PbMg4Te2Se3 (Cm)

This crystal was derived from PbCd4Te5 (Imm2) by replacing 60% of the Te by Se in an ordered pattern, then replacing Cd by Mg.

We optimised the atoms and lattice with plane-wave PBEsol in our DFT code, keeping the symmetry. We then ran G0W0@PBEsol (VASP) on the result. For comparison we relaxed it with the hybrid HSEsol+SOC (our DFT code).

Computing times, on virtual CPUs of a shared AMD EPYC server
Method | k-points | One run
PBEsol (our DFT code) | 6×4×6 | 2 min on 1 CPU
r2SCAN (our DFT code) | 6×4×6 | 1.8 min on 1 CPU
HSEsol+SOC (our DFT code) | 4×3×4 | 3.5 min on 16 CPUs
HSE06 (our DFT code) | 4×3×4 | 1.9 min on 2 CPUs
G0W0@PBEsol (VASP) | 3×2×3 | not given
evGW@r2SCAN (VASP) | 2×2×2 | not given
One run is the wall time to compute the 10-atom cell from scratch, at fixed geometry with those k-points, plus any analysis of its bands, orbitals and charges, which differs between methods. Semilocal runs correct the energies, forces and stresses of HSEsol+SOC (our DFT code) and HSE06 (our DFT code) for a coarse k-mesh, and a single run's time leaves them out.

The G0W0@PBEsol k-mesh misses a band edge, which was reached by a step of 0.45 eV along the PBEsol bands. HSEsol is HSE06's screened hybrid on PBEsol in place of PBE.

data_PbMg4Te2Se3
_symmetry_space_group_name_H-M 'Cm'
_symmetry_Int_Tables_number 8
_cell_length_a 21.995
_cell_length_b 4.423
_cell_length_c 6.411
_cell_angle_alpha 90
_cell_angle_beta 101.46
_cell_angle_gamma 90
loop_
_atom_site_label
_atom_site_fract_x
_atom_site_fract_y
_atom_site_fract_z
Mg1 0.2038 0 0.2265
Mg2 0.7971 0 0.7527
Mg3 0.4008 0 0.3931
Mg4 0.6051 0 0.6157
Se1 0.5106 0 0.3108
Te1 0.1031 0 0.8794
Se2 0.8922 0 0.583
Te2 0.3058 0 0.0239
Se3 0.7013 0 0.4442
Pb1 0.9802 0 0.0234

Method | Band gap (eV) | Formation energy (eV/atom) | Volume per atom (Å³) | Mean static permittivity
PBEsol | 1.85 | −0.865 | 30.56 | 9.4
G0W0@PBEsol | 2.71 | n/a | n/a | n/a
HSEsol+SOC | 2.24 | n/a | 30.28 | n/a

In PBEsol the gap is indirect; the valence edge is mainly Se p and Te p. evGW@r2SCAN tends to overestimate gaps. The self-consistent evGW@r2SCAN in the program VASP gives a band gap of 3.04 eV. The machine-learned potential PET-MAD-S 1.6 disagrees on the formation energy, giving −1.103 eV/atom. r2SCAN in our DFT code disagrees on the formation energy, giving −1.092 eV/atom.

At 0 K, PBEsol finds no imaginary vibration at the zone centre.